Relaxed structures: Sn2Si3Ge3

A uniaxial stress strained Sn2Si3Ge3 along [001]. Positive strain is tensile. Indices refer to the conventional cell of the ordered crystal (Pm). The atoms and the rest of the lattice relaxed, so that the only stress is the imposed one.

Sn2Si3Ge3 (Pm), relaxed in LDA (VASP):
{"group": "Pm", "cell": {"a": 6.717, "b": 4.062, "c": 7.048, "beta": 90.01}, "sites": [["Ge", "1a", 0.2871, 0, 0.6662], ["Ge", "1a", 0.8221, 0, 0.3196], ["Ge", "1b", 0.8227, 0.5, 0.8474], ["Si", "1a", 0.1798, 0, 0.3429], ["Si", "1b", 0.1794, 0.5, 0.825], ["Si", "1b", 0.7082, 0.5, 0.1662], ["Sn", "1a", 0.6788, 0, 0.6657], ["Sn", "1b", 0.3218, 0.5, 0.167]]}

Sn2Si3Ge3 (Pm), relaxed in BEEF-vdW (VASP):
{"group": "Pm", "cell": {"a": 6.861, "b": 4.137, "c": 7.186, "beta": 90.02}, "sites": [["Ge", "1a", 0.2856, 0, 0.3344], ["Ge", "1a", 0.8234, 0, 0.6811], ["Ge", "1b", 0.8233, 0.5, 0.1512], ["Si", "1a", 0.18, 0, 0.6578], ["Si", "1b", 0.1782, 0.5, 0.1745], ["Si", "1b", 0.7086, 0.5, 0.8339], ["Sn", "1a", 0.6788, 0, 0.334], ["Sn", "1b", 0.3221, 0.5, 0.8331]]}

Sn2Si3Ge3 (Pm), -1% uniaxial strain along [001], relaxed in r2SCAN (our DFT code):
{"group": "Pm", "cell": {"a": 6.771, "b": 4.09, "c": 7.01, "beta": 90.01}, "sites": [["Ge", "1a", 0.2869, 0, 0.3334], ["Ge", "1a", 0.8231, 0, 0.6808], ["Ge", "1b", 0.8232, 0.5, 0.1533], ["Si", "1a", 0.1795, 0, 0.6582], ["Si", "1b", 0.1784, 0.5, 0.1756], ["Si", "1b", 0.7083, 0.5, 0.8333], ["Sn", "1a", 0.6782, 0, 0.333], ["Sn", "1b", 0.3224, 0.5, 0.8324]]}

Sn2Si3Ge3 (Pm), -1% uniaxial strain along [001], relaxed in PBEsol (our DFT code):
{"group": "Pm", "cell": {"a": 6.747, "b": 4.087, "c": 7.0, "beta": 90.0}, "sites": [["Ge", "1a", 0.2867, 0, 0.3334], ["Ge", "1a", 0.8225, 0, 0.6813], ["Ge", "1b", 0.8233, 0.5, 0.1531], ["Si", "1a", 0.1795, 0, 0.6585], ["Si", "1b", 0.1792, 0.5, 0.1755], ["Si", "1b", 0.7081, 0.5, 0.8329], ["Sn", "1a", 0.6782, 0, 0.3332], ["Sn", "1b", 0.3225, 0.5, 0.8322]]}

Sn2Si3Ge3 (Pm), -1% uniaxial strain along [001], relaxed in LDA (VASP):
{"group": "Pm", "cell": {"a": 6.728, "b": 4.075, "c": 6.977, "beta": 90.0}, "sites": [["Ge", "1a", 0.2873, 0, 0.6667], ["Ge", "1a", 0.8223, 0, 0.3191], ["Ge", "1b", 0.8232, 0.5, 0.8466], ["Si", "1a", 0.1794, 0, 0.3416], ["Si", "1b", 0.1792, 0.5, 0.8241], ["Si", "1b", 0.7081, 0.5, 0.1673], ["Sn", "1a", 0.6782, 0, 0.667], ["Sn", "1b", 0.3224, 0.5, 0.1677]]}

Sn2Si3Ge3 (Pm), +1% uniaxial strain along [001], relaxed in r2SCAN (our DFT code):
{"group": "Pm", "cell": {"a": 6.755, "b": 4.07, "c": 7.152, "beta": 90.01}, "sites": [["Ge", "1a", 0.2868, 0, 0.3346], ["Ge", "1a", 0.8226, 0, 0.6798], ["Ge", "1b", 0.8225, 0.5, 0.1515], ["Si", "1a", 0.1802, 0, 0.6566], ["Si", "1b", 0.1789, 0.5, 0.1749], ["Si", "1b", 0.7084, 0.5, 0.8344], ["Sn", "1a", 0.6796, 0, 0.3343], ["Sn", "1b", 0.3211, 0.5, 0.8338]]}

Sn2Si3Ge3 (Pm), +1% uniaxial strain along [001], relaxed in PBEsol (our DFT code):
{"group": "Pm", "cell": {"a": 6.728, "b": 4.063, "c": 7.142, "beta": 90.01}, "sites": [["Ge", "1a", 0.2865, 0, 0.3346], ["Ge", "1a", 0.822, 0, 0.68], ["Ge", "1b", 0.8224, 0.5, 0.1513], ["Si", "1a", 0.1804, 0, 0.6566], ["Si", "1b", 0.1797, 0.5, 0.1745], ["Si", "1b", 0.7083, 0.5, 0.8342], ["Sn", "1a", 0.6795, 0, 0.3348], ["Sn", "1b", 0.3212, 0.5, 0.8339]]}

Sn2Si3Ge3 (Pm), +1% uniaxial strain along [001], relaxed in LDA (VASP):
{"group": "Pm", "cell": {"a": 6.708, "b": 4.05, "c": 7.118, "beta": 90.0}, "sites": [["Ge", "1a", 0.2871, 0, 0.6655], ["Ge", "1a", 0.8218, 0, 0.3203], ["Ge", "1b", 0.8222, 0.5, 0.8483], ["Si", "1a", 0.1803, 0, 0.3437], ["Si", "1b", 0.1797, 0.5, 0.8253], ["Si", "1b", 0.7083, 0.5, 0.1657], ["Sn", "1a", 0.6795, 0, 0.6651], ["Sn", "1b", 0.3211, 0.5, 0.1661]]}

Sn2Si3Ge3 (Pm), +2% uniaxial strain along [001], relaxed in r2SCAN (our DFT code):
{"group": "Pm", "cell": {"a": 6.745, "b": 4.061, "c": 7.222, "beta": 90.01}, "sites": [["Ge", "1a", 0.2867, 0, 0.3352], ["Ge", "1a", 0.8223, 0, 0.6794], ["Ge", "1b", 0.8221, 0.5, 0.1507], ["Si", "1a", 0.1806, 0, 0.6558], ["Si", "1b", 0.1791, 0.5, 0.1745], ["Si", "1b", 0.7085, 0.5, 0.8349], ["Sn", "1a", 0.6802, 0, 0.335], ["Sn", "1b", 0.3205, 0.5, 0.8344]]}

Sn2Si3Ge3 (Pm), +2% uniaxial strain along [001], relaxed in PBEsol (our DFT code):
{"group": "Pm", "cell": {"a": 6.719, "b": 4.053, "c": 7.212, "beta": 90.01}, "sites": [["Ge", "1a", 0.2865, 0, 0.3352], ["Ge", "1a", 0.8218, 0, 0.6795], ["Ge", "1b", 0.8219, 0.5, 0.1504], ["Si", "1a", 0.1808, 0, 0.6559], ["Si", "1b", 0.1799, 0.5, 0.1742], ["Si", "1b", 0.7084, 0.5, 0.8348], ["Sn", "1a", 0.6802, 0, 0.3354], ["Sn", "1b", 0.3205, 0.5, 0.8346]]}

Sn2Si3Ge3 (Pm), +2% uniaxial strain along [001], relaxed in LDA (VASP):
{"group": "Pm", "cell": {"a": 6.698, "b": 4.039, "c": 7.189, "beta": 90.0}, "sites": [["Ge", "1a", 0.287, 0, 0.3351], ["Ge", "1a", 0.8216, 0, 0.6792], ["Ge", "1b", 0.8218, 0.5, 0.1508], ["Si", "1a", 0.1807, 0, 0.6556], ["Si", "1b", 0.1799, 0.5, 0.1744], ["Si", "1b", 0.7084, 0.5, 0.8348], ["Sn", "1a", 0.6802, 0, 0.3355], ["Sn", "1b", 0.3204, 0.5, 0.8347]]}

Sn2Si3Ge3 (Pm), +2% uniaxial strain along [001], relaxed in BEEF-vdW (VASP):
{"group": "Pm", "cell": {"a": 6.843, "b": 4.118, "c": 7.33, "beta": 90.03}, "sites": [["Ge", "1a", 0.2853, 0, 0.3355], ["Ge", "1a", 0.8229, 0, 0.6801], ["Ge", "1b", 0.8225, 0.5, 0.1495], ["Si", "1a", 0.1808, 0, 0.6565], ["Si", "1b", 0.1787, 0.5, 0.174], ["Si", "1b", 0.7088, 0.5, 0.8349], ["Sn", "1a", 0.6801, 0, 0.335], ["Sn", "1b", 0.321, 0.5, 0.8344]]}

Sn2Si3Ge3 (Pm), +2% uniaxial strain along [001], other dimensions held, relaxed in r2SCAN (our DFT code):
{"group": "Pm", "cell": {"a": 6.763, "b": 4.08, "c": 7.222, "beta": 90.0}, "sites": [["Ge", "1a", 0.2868, 0, 0.335], ["Ge", "1a", 0.8224, 0, 0.6796], ["Ge", "1b", 0.8221, 0.5, 0.151], ["Si", "1a", 0.1806, 0, 0.6561], ["Si", "1b", 0.179, 0.5, 0.1747], ["Si", "1b", 0.7085, 0.5, 0.8348], ["Sn", "1a", 0.6803, 0, 0.3347], ["Sn", "1b", 0.3205, 0.5, 0.8341]]}

Sn2Si3Ge3 (Pm), +2% uniaxial strain along [001], other dimensions held, relaxed in PBEsol (our DFT code):
{"group": "Pm", "cell": {"a": 6.737, "b": 4.074, "c": 7.212, "beta": 90.0}, "sites": [["Ge", "1a", 0.2865, 0, 0.335], ["Ge", "1a", 0.8218, 0, 0.6798], ["Ge", "1b", 0.8219, 0.5, 0.1508], ["Si", "1a", 0.1809, 0, 0.6562], ["Si", "1b", 0.1798, 0.5, 0.1744], ["Si", "1b", 0.7084, 0.5, 0.8346], ["Sn", "1a", 0.6803, 0, 0.3351], ["Sn", "1b", 0.3205, 0.5, 0.8342]]}

Sn2Si3Ge3 (Pm), +2% uniaxial strain along [001], other dimensions held, relaxed in LDA (VASP):
{"group": "Pm", "cell": {"a": 6.717, "b": 4.062, "c": 7.189, "beta": 90.01}, "sites": [["Ge", "1a", 0.287, 0, 0.3349], ["Ge", "1a", 0.8216, 0, 0.6795], ["Ge", "1b", 0.8217, 0.5, 0.1511], ["Si", "1a", 0.1807, 0, 0.6559], ["Si", "1b", 0.1798, 0.5, 0.1746], ["Si", "1b", 0.7084, 0.5, 0.8346], ["Sn", "1a", 0.6803, 0, 0.3351], ["Sn", "1b", 0.3204, 0.5, 0.8343]]}
